Relaxed structures: Sr6PtNi

In Sr6PtNi, one Pt atom in 4 was replaced by Pd or Ir. All runs used one cell of 32 atoms, in which the atoms and the lattice relaxed.

Sr6PtNi (P-31c), relaxed in r2SCAN (our DFT code):
{"group": "P-31c", "cell": {"a": 7.376, "c": 14.221}, "sites": [["Ni", "2b", 0, 0, 0], ["Pt", "2c", "1/3", "2/3", 0.25], ["Sr", "12i", 0.0117, 0.3335, 0.3759]]}

Sr6PtNi (P-31c), relaxed in PBEsol (our DFT code):
{"group": "P-31c", "cell": {"a": 7.24, "c": 13.952}, "sites": [["Ni", "2b", 0, 0, 0], ["Pt", "2d", "1/3", "2/3", 0.75], ["Sr", "12i", 0.0087, 0.3323, 0.624]]}

Sr6PtNi (P-31c), relaxed in BEEF-vdW (VASP):
{"group": "P-31c", "cell": {"a": 7.431, "c": 14.32}, "sites": [["Ni", "2b", 0, 0, 0], ["Pt", "2d", "1/3", "2/3", 0.75], ["Sr", "12i", 0.0068, 0.3324, 0.624]]}

Sr6PtNi (P-31c), relaxed in r2SCAN+rVV10 (our DFT code):
{"group": "P-31c", "cell": {"a": 7.326, "c": 14.144}, "sites": [["Ni", "2b", 0, 0, 0], ["Pt", "2d", "1/3", "2/3", 0.75], ["Sr", "12i", 0.0099, 0.3331, 0.6242]]}

Sr6PtNi (P-31c), relaxed in HSE06 (our DFT code):
{"group": "P-31c", "cell": {"a": 7.404, "c": 14.262}, "sites": [["Ni", "2b", 0, 0, 0], ["Pt", "2c", "1/3", "2/3", 0.25], ["Sr", "12i", 0.0119, 0.3336, 0.1241]]}

Pd substituting for Pt in Sr6PtNi (P-31c), 1 in 4, relaxed in r2SCAN (our DFT code):
{"group": "P312", "cell": {"a": 7.381, "c": 28.469}, "sites": [["Ni", "2g", 0, 0, 0.1256], ["Ni", "2g", 0, 0, 0.3752], ["Pd", "1c", "1/3", "2/3", 0], ["Pt", "1d", "1/3", "2/3", 0.5], ["Pt", "2i", "2/3", "1/3", 0.2504], ["Sr", "6l", 0.0082, 0.33, 0.9363], ["Sr", "6l", 0.0117, 0.3334, 0.4372], ["Sr", "6l", 0.3336, 0.0121, 0.6867], ["Sr", "6l", 0.3339, 0.012, 0.1875]]}

Pd substituting for Pt in Sr6PtNi (P-31c), 1 in 4, relaxed in PBEsol (our DFT code):
{"group": "P312", "cell": {"a": 7.243, "c": 27.923}, "sites": [["Ni", "2g", 0, 0, 0.1254], ["Ni", "2g", 0, 0, 0.3751], ["Pd", "1c", "1/3", "2/3", 0], ["Pt", "1d", "1/3", "2/3", 0.5], ["Pt", "2i", "2/3", "1/3", 0.2503], ["Sr", "6l", 0.0051, 0.3288, 0.9364], ["Sr", "6l", 0.0086, 0.3322, 0.4371], ["Sr", "6l", 0.3324, 0.0091, 0.6867], ["Sr", "6l", 0.3328, 0.0092, 0.1873]]}

Pd substituting for Pt in Sr6PtNi (P-31c), 1 in 4, relaxed in BEEF-vdW (VASP):
{"group": "P312", "cell": {"a": 7.438, "c": 28.659}, "sites": [["Ni", "2g", 0, 0, 0.1256], ["Ni", "2g", 0, 0, 0.3752], ["Pd", "1c", "1/3", "2/3", 0], ["Pt", "1d", "1/3", "2/3", 0.5], ["Pt", "2i", "2/3", "1/3", 0.2504], ["Sr", "6l", 0.0031, 0.3285, 0.9363], ["Sr", "6l", 0.0067, 0.3321, 0.4371], ["Sr", "6l", 0.3324, 0.0071, 0.6867], ["Sr", "6l", 0.3328, 0.0072, 0.1874]]}

Pd substituting for Pt in Sr6PtNi (P-31c), 1 in 4, relaxed in r2SCAN+rVV10 (our DFT code):
{"group": "P312", "cell": {"a": 7.33, "c": 28.319}, "sites": [["Ni", "2g", 0, 0, 0.1256], ["Ni", "2g", 0, 0, 0.3752], ["Pd", "1c", "1/3", "2/3", 0], ["Pt", "1d", "1/3", "2/3", 0.5], ["Pt", "2i", "2/3", "1/3", 0.2504], ["Sr", "6l", 0.0064, 0.3296, 0.9364], ["Sr", "6l", 0.0099, 0.333, 0.4372], ["Sr", "6l", 0.3331, 0.0102, 0.6868], ["Sr", "6l", 0.3335, 0.0101, 0.1875]]}

Pd substituting for Pt in Sr6PtNi (P-31c), 1 in 4, relaxed in HSE06 (our DFT code):
{"group": "P312", "cell": {"a": 7.412, "c": 28.552}, "sites": [["Ni", "2g", 0, 0, 0.1257], ["Ni", "2g", 0, 0, 0.3752], ["Pd", "1c", "1/3", "2/3", 0], ["Pt", "1d", "1/3", "2/3", 0.5], ["Pt", "2i", "2/3", "1/3", 0.2505], ["Sr", "6l", 0.0074, 0.3293, 0.9361], ["Sr", "6l", 0.0118, 0.3333, 0.4372], ["Sr", "6l", 0.3336, 0.0124, 0.6866], ["Sr", "6l", 0.3341, 0.0124, 0.1876]]}

Ir substituting for Pt in Sr6PtNi (P-31c), 1 in 4, relaxed in r2SCAN (our DFT code):
{"group": "P312", "cell": {"a": 7.366, "c": 28.401}, "sites": [["Ir", "1c", "1/3", "2/3", 0], ["Ni", "2g", 0, 0, 0.1245], ["Ni", "2g", 0, 0, 0.3747], ["Pt", "1d", "1/3", "2/3", 0.5], ["Pt", "2i", "2/3", "1/3", 0.2495], ["Sr", "6l", 0.0115, 0.3335, 0.4369], ["Sr", "6l", 0.0161, 0.339, 0.9384], ["Sr", "6l", 0.3333, 0.012, 0.1863], ["Sr", "6l", 0.3334, 0.0114, 0.6874]]}

Ir substituting for Pt in Sr6PtNi (P-31c), 1 in 4, relaxed in PBEsol (our DFT code):
{"group": "P312", "cell": {"a": 7.229, "c": 27.869}, "sites": [["Ir", "1c", "1/3", "2/3", 0], ["Ni", "2g", 0, 0, 0.1244], ["Ni", "2g", 0, 0, 0.3747], ["Pt", "1d", "1/3", "2/3", 0.5], ["Pt", "2i", "2/3", "1/3", 0.2494], ["Sr", "6l", 0.0084, 0.3322, 0.4368], ["Sr", "6l", 0.0124, 0.3373, 0.9384], ["Sr", "6l", 0.3321, 0.0089, 0.1862], ["Sr", "6l", 0.3322, 0.0084, 0.6874]]}

Ir substituting for Pt in Sr6PtNi (P-31c), 1 in 4, relaxed in BEEF-vdW (VASP):
{"group": "P312", "cell": {"a": 7.42, "c": 28.608}, "sites": [["Ir", "1c", "1/3", "2/3", 0], ["Ni", "2g", 0, 0, 0.1243], ["Ni", "2g", 0, 0, 0.3747], ["Pt", "1d", "1/3", "2/3", 0.5], ["Pt", "2i", "2/3", "1/3", 0.2494], ["Sr", "6l", 0.0066, 0.3323, 0.4368], ["Sr", "6l", 0.0114, 0.3382, 0.9385], ["Sr", "6l", 0.3321, 0.0071, 0.1861], ["Sr", "6l", 0.3323, 0.0065, 0.6874]]}

Ir substituting for Pt in Sr6PtNi (P-31c), 1 in 4, relaxed in r2SCAN+rVV10 (our DFT code):
{"group": "P312", "cell": {"a": 7.314, "c": 28.255}, "sites": [["Ir", "1c", "1/3", "2/3", 0], ["Ni", "2g", 0, 0, 0.1245], ["Ni", "2g", 0, 0, 0.3747], ["Pt", "1d", "1/3", "2/3", 0.5], ["Pt", "2i", "2/3", "1/3", 0.2495], ["Sr", "6l", 0.0096, 0.3331, 0.4369], ["Sr", "6l", 0.0139, 0.3383, 0.9384], ["Sr", "6l", 0.3329, 0.0101, 0.1864], ["Sr", "6l", 0.333, 0.0095, 0.6875]]}

Ir substituting for Pt in Sr6PtNi (P-31c), 1 in 4, relaxed in HSE06 (our DFT code):
{"group": "P312", "cell": {"a": 7.391, "c": 28.476}, "sites": [["Ir", "1c", "1/3", "2/3", 0], ["Ni", "2g", 0, 0, 0.1243], ["Ni", "2g", 0, 0, 0.3747], ["Pt", "1d", "1/3", "2/3", 0.5], ["Pt", "2i", "2/3", "1/3", 0.2493], ["Sr", "6l", 0.0116, 0.3336, 0.4368], ["Sr", "6l", 0.0167, 0.3399, 0.9387], ["Sr", "6l", 0.3334, 0.0121, 0.1861], ["Sr", "6l", 0.3336, 0.0115, 0.6875]]}
